Relaxed structures: Hf2ZrS6

In a sheet of Hf2ZrS6, a fraction x of the Hf atoms was replaced by Sn. Every composition used one cell of 9 atoms with 2 of these sites, and the atoms and the in-plane lattice relaxed.

A sheet of Hf2ZrS6, relaxed in PBE (VASP):
9
Lattice="6.3329 0 0 -3.1665 5.4845 0 0 0 15.9132" pbc="T T F"
S 2.129 0 6.51
S -1.064 1.844 6.51
S 2.102 3.641 6.51
Zr 0 0 7.957
Hf 3.166 1.828 7.957
Hf 0 3.656 7.957
S 4.204 0 9.403
S 1.064 1.844 9.403
S -2.102 3.641 9.403

A sheet of HfZrSnS6, relaxed in PBE (VASP):
9
Lattice="6.3817 0 0 -3.1908 5.5267 0 0 0 15.9049" pbc="T T F"
S -1.046 1.86 6.49
S 2.102 3.691 6.49
S -1.057 5.502 6.49
Zr 0 0 7.952
Sn 3.191 1.842 7.952
Hf 0 3.684 7.952
S 1.046 1.86 9.415
S -2.102 3.691 9.415
S 1.057 5.502 9.415

A sheet of ZrSn2S6, relaxed in PBE (VASP):
9
Lattice="6.4279 0 0 -3.2139 5.5667 0 0 0 15.8973" pbc="T T F"
S 2.155 0 6.479
S -1.077 1.866 6.479
S 2.137 3.701 6.479
Zr 0 0 7.949
Sn 3.214 1.856 7.949
Sn 0 3.711 7.949
S 4.273 0 9.418
S 1.077 1.866 9.418
S -2.137 3.701 9.418
